Relaxed structures: Rb2SrOsO6

In Rb2SrOsO6, every Rb atom was replaced by Na, K or Cs. Each began in the structure of Rb2SrOsO6, and the atoms and the lattice relaxed within its symmetry.

Rb2SrOsO6 (Fm-3m), relaxed in r2SCAN:
{"group": "Fm-3m", "cell": {"a": 8.632}, "sites": [["O", "24e", 0, 0, 0.2858], ["Os", "4b", 0, 0, 0.5], ["Rb", "8c", 0.25, 0.25, 0.25], ["Sr", "4a", 0, 0, 0]]}

Rb2SrOsO6 (Fm-3m), relaxed in PBEsol:
{"group": "Fm-3m", "cell": {"a": 8.593}, "sites": [["O", "24e", 0, 0, 0.2846], ["Os", "4b", 0, 0, 0.5], ["Rb", "8c", 0.25, 0.25, 0.25], ["Sr", "4a", 0, 0, 0]]}

Rb2SrOsO6 (Fm-3m), relaxed in r2SCAN+D3(BJ):
{"group": "Fm-3m", "cell": {"a": 8.6}, "sites": [["O", "24e", 0, 0, 0.2853], ["Os", "4b", 0, 0, 0.5], ["Rb", "8c", 0.25, 0.25, 0.25], ["Sr", "4a", 0, 0, 0]]}

Na2SrOsO6 (Fm-3m), unstable to distortion according to a learned potential, relaxed in r2SCAN:
{"group": "Fm-3m", "cell": {"a": 8.475}, "sites": [["Na", "8c", 0.25, 0.25, 0.25], ["O", "24e", 0, 0, 0.2829], ["Os", "4b", 0, 0, 0.5], ["Sr", "4a", 0, 0, 0]]}

Na2SrOsO6 (Fm-3m), unstable to distortion according to a learned potential, relaxed in PBEsol:
{"group": "Fm-3m", "cell": {"a": 8.457}, "sites": [["Na", "8c", 0.25, 0.25, 0.25], ["O", "24e", 0, 0, 0.282], ["Os", "4b", 0, 0, 0.5], ["Sr", "4a", 0, 0, 0]]}

Na2SrOsO6 (Fm-3m), unstable to distortion according to a learned potential, relaxed in r2SCAN+D3(BJ):
{"group": "Fm-3m", "cell": {"a": 8.448}, "sites": [["Na", "8c", 0.25, 0.25, 0.25], ["O", "24e", 0, 0, 0.2824], ["Os", "4b", 0, 0, 0.5], ["Sr", "4a", 0, 0, 0]]}

K2SrOsO6 (Fm-3m), relaxed in r2SCAN:
{"group": "Fm-3m", "cell": {"a": 8.556}, "sites": [["K", "8c", 0.25, 0.25, 0.25], ["O", "24e", 0, 0, 0.2844], ["Os", "4b", 0, 0, 0.5], ["Sr", "4a", 0, 0, 0]]}

K2SrOsO6 (Fm-3m), relaxed in PBEsol:
{"group": "Fm-3m", "cell": {"a": 8.529}, "sites": [["K", "8c", 0.25, 0.25, 0.25], ["O", "24e", 0, 0, 0.2833], ["Os", "4b", 0, 0, 0.5], ["Sr", "4a", 0, 0, 0]]}

K2SrOsO6 (Fm-3m), relaxed in r2SCAN+D3(BJ):
{"group": "Fm-3m", "cell": {"a": 8.525}, "sites": [["K", "8c", 0.25, 0.25, 0.25], ["O", "24e", 0, 0, 0.2839], ["Os", "4b", 0, 0, 0.5], ["Sr", "4a", 0, 0, 0]]}

Cs2SrOsO6 (Fm-3m), relaxed in PBEsol:
{"group": "Fm-3m", "cell": {"a": 8.704}, "sites": [["Cs", "8c", 0.25, 0.25, 0.25], ["O", "24e", 0, 0, 0.2867], ["Os", "4b", 0, 0, 0.5], ["Sr", "4a", 0, 0, 0]]}

Cs2SrOsO6 (Fm-3m), relaxed in r2SCAN+D3(BJ):
{"group": "Fm-3m", "cell": {"a": 8.738}, "sites": [["Cs", "8c", 0.25, 0.25, 0.25], ["O", "24e", 0, 0, 0.2879], ["Os", "4b", 0, 0, 0.5], ["Sr", "4a", 0, 0, 0]]}

Cs2SrOsO6 (Fm-3m), held on the lattice of Rb2SrOsO6, relaxed in r2SCAN:
{"group": "Fm-3m", "cell": {"a": 8.633}, "sites": [["Cs", "8c", 0.25, 0.25, 0.25], ["O", "24e", 0, 0, 0.2861], ["Os", "4b", 0, 0, 0.5], ["Sr", "4a", 0, 0, 0]]}

Cs2SrOsO6 (Fm-3m), held on the lattice of Rb2SrOsO6, relaxed in PBEsol:
{"group": "Fm-3m", "cell": {"a": 8.593}, "sites": [["Cs", "8c", 0.25, 0.25, 0.25], ["O", "24e", 0, 0, 0.2848], ["Os", "4b", 0, 0, 0.5], ["Sr", "4a", 0, 0, 0]]}

Cs2SrOsO6 (Fm-3m), held on the lattice of Rb2SrOsO6, relaxed in r2SCAN+D3(BJ):
{"group": "Fm-3m", "cell": {"a": 8.6}, "sites": [["Cs", "8c", 0.25, 0.25, 0.25], ["O", "24e", 0, 0, 0.2856], ["Os", "4b", 0, 0, 0.5], ["Sr", "4a", 0, 0, 0]]}
